Relaxed structures: MgZnO2

The amount of Al in MgZnO2 was varied, by putting it in place of one Mg atom in cells of 28 and 16 atoms. In each cell the atoms and the lattice relaxed.

Al substituting for Mg in MgZnO2 (R3m), 14.3% Al, relaxed in PBEsol:
{"group": "R3", "cell": {"a": 8.556, "c": 15.682}, "sites": [["Al", "3a", 0, 0, 0.2148], ["Mg", "9b", 0.0508, 0.8116, 0.8816], ["Mg", "9b", 0.1413, 0.4273, 0.2155], ["O", "3a", 0, 0, 0.0999], ["O", "3a", 0, 0, 0.5873], ["O", "9b", 0.0434, 0.8256, 0.2509], ["O", "9b", 0.0445, 0.8063, 0.7555], ["O", "9b", 0.1421, 0.4267, 0.0896], ["O", "9b", 0.1459, 0.4285, 0.589], ["Zn", "3a", 0, 0, 0.7136], ["Zn", "9b", 0.0476, 0.8124, 0.3816], ["Zn", "9b", 0.1436, 0.4271, 0.7145]]}

Al substituting for Mg in MgZnO2 (R3m), 25% Al, relaxed in PBEsol:
{"group": "R3m", "cell": {"a": 6.461, "c": 15.712}, "sites": [["Al", "3a", 0, 0, 0.0005], ["Mg", "9b", 0.0031, 0.5016, 0.0007], ["O", "3a", 0, 0, 0.3737], ["O", "3a", 0, 0, 0.8848], ["O", "9b", 0.1669, 0.3338, 0.2089], ["O", "9b", 0.1792, 0.3585, 0.7033], ["Zn", "3a", 0, 0, 0.4993], ["Zn", "9b", 0.1684, 0.3367, 0.8343]]}
